Crystal record: Cd2Hg4Zn6Te9Se3 (Fmm2)

Cd2Hg4Zn6Te9Se3 was derived from CdHg2Zn3Se6 (Pmm2; itself made from ZnSe by substitution) by replacing 75% of the Se by Te in an ordered pattern.

How was it computed?
We optimised the atoms and lattice with plane-wave r2SCAN in VASP, keeping the symmetry. We then ran the hybrid HSE06 (VASP) on the result.

Computing times, on virtual CPUs of a shared Intel Xeon server
Method | k-points | One run
r2SCAN (VASP) | 3×3×3 | 4.8 min on 16 CPUs
HSE06 (VASP) | 2×2×2 | 14 min on 16 CPUs
One run is the wall time to compute the 24-atom cell from scratch, at fixed geometry with those k-points, plus any analysis of its bands, orbitals and charges, which differs between methods.

Spin-orbit coupling is left out of the properties listed below, though the crystal holds Hg and Te.

Where are the atoms?
data_Cd2Hg4Zn6Te9Se3
_symmetry_space_group_name_H-M 'Fmm2'
_symmetry_Int_Tables_number 42
_cell_length_a 8.79
_cell_length_b 8.797
_cell_length_c 37.53
_cell_angle_alpha 90
_cell_angle_beta 90
_cell_angle_gamma 90
loop_
_atom_site_label
_atom_site_fract_x
_atom_site_fract_y
_atom_site_fract_z
Zn1 0.2532 0 0.2566
Zn2 0 0.248 0.3244
Zn3 0.2609 0 0.0843
Se1 0.25 0.25 0.2905
Te1 0 0 0.8629
Te2 0 0 0.3642
Te3 0.25 0.25 0.4573
Te4 0 0 0.0472
Se2 0 0 0.5479
Te5 0.25 0.25 0.1237
Te6 0 0 0.2183
Te7 0 0 0.7165
Cd1 0 0.2608 0.0038
Hg1 0.2539 0 0.4104
Hg2 0 0.2451 0.1706

What does the calculation predict?
Property | Method and value
Band gap (eV) | r2SCAN gives 0.56, HSE06 gives 0.99
Formation energy (eV/atom) | r2SCAN gives −0.469
Volume per atom (Å³) | r2SCAN gives 30.23
Harmonic-mean electron mass (m_e) | r2SCAN gives 0.056

In r2SCAN the gap is direct in this ordered cell; the valence edge is mainly Te p; the conduction edge is mainly Te s, Hg s and Zn s. PBEsol in the program VASP disagrees on the band gap, giving 0.12 eV. N12 typically makes a semiconductor's gap 0.9 eV too narrow. N12 in the program VASP disagrees on the band gap, giving 0.14 eV.

What is known of its stability?
At 0 K, the machine-learned potential MACE-MPA-0 finds no imaginary vibration at the zone centre. Its r2SCAN energy of mixing from CdHg2Zn3Se6 and CdHg2Zn3Te6 in the Pmm2 structure is +3 meV/atom.